Computed properties of AgLiSb2F12 (R-3m)

AgLiSb2F12 was derived from NaLiSb2F12 (R-3m; itself made from NaSbF6 by substitution) by replacing Na by Ag.

Method
Structure relaxed by PBEsol in the program VASP. Also run on that structure: the hybrid HSE06@PBE (GPAW). Relaxed separately: the machine-learned potential PET-MAD-S 1.6+D3(BJ).

Computing times, on virtual CPUs of a shared server
Method | k-points | One run
PBEsol (VASP) | 5×5×5 | not given
HSE06@PBE (GPAW) | 3×3×3 | 9.5 min on 6 CPUs
PET-MAD-S 1.6+D3(BJ) | n/a | under 1 s on 1 CPU
One run is the wall time to compute the 16-atom cell from scratch, at fixed geometry with those k-points, plus any analysis of its bands, orbitals and charges, which differs between methods.

A machine-learned potential finds that this structure, once disturbed, distorts and gains at least 6 meV per atom.

Properties
Property | PBEsol | HSE06@PBE | PET-MAD-S 1.6+D3(BJ)
Band gap (eV) | 1.77 | 3.83 | n/a
Formation energy (eV/atom) | −2.278 | n/a | −2.450
Volume per atom (Å³) | 17.29 | n/a | 16.95
Harmonic-mean electron mass (m_e) | 0.707 | n/a | n/a

In PBEsol the gap is nearly direct; the valence edge is mainly Ag d.

Stability
At 0 K, PET-MAD-S 1.6+D3(BJ) finds it unstable, with imaginary vibration at the zone centre (down to 57i cm⁻¹).

Structure
The crystal is trigonal (R-3m). Its primitive cell in POSCAR format:
AgLiSb2F12
1.0
2.8428 4.9239 0
-2.8428 4.9239 0
0 -3.2826 9.8839
Li F Ag Sb
1 12 1 2
Direct
0.5 0.5 0.5
0.8784 0.8784 0.1626
0.4059 0.8784 0.1626
0.1216 0.1216 0.8374
0.1216 0.5941 0.8374
0.8784 0.4059 0.1626
0.5941 0.1216 0.8374
0.3637 0.3637 0.6141
0.8866 0.3637 0.6141
0.6363 0.6363 0.3859
0.6363 0.1134 0.3859
0.3637 0.8866 0.6141
0.1134 0.6363 0.3859
0 0 0
0.2414 0.2414 0.7242
0.7586 0.7586 0.2758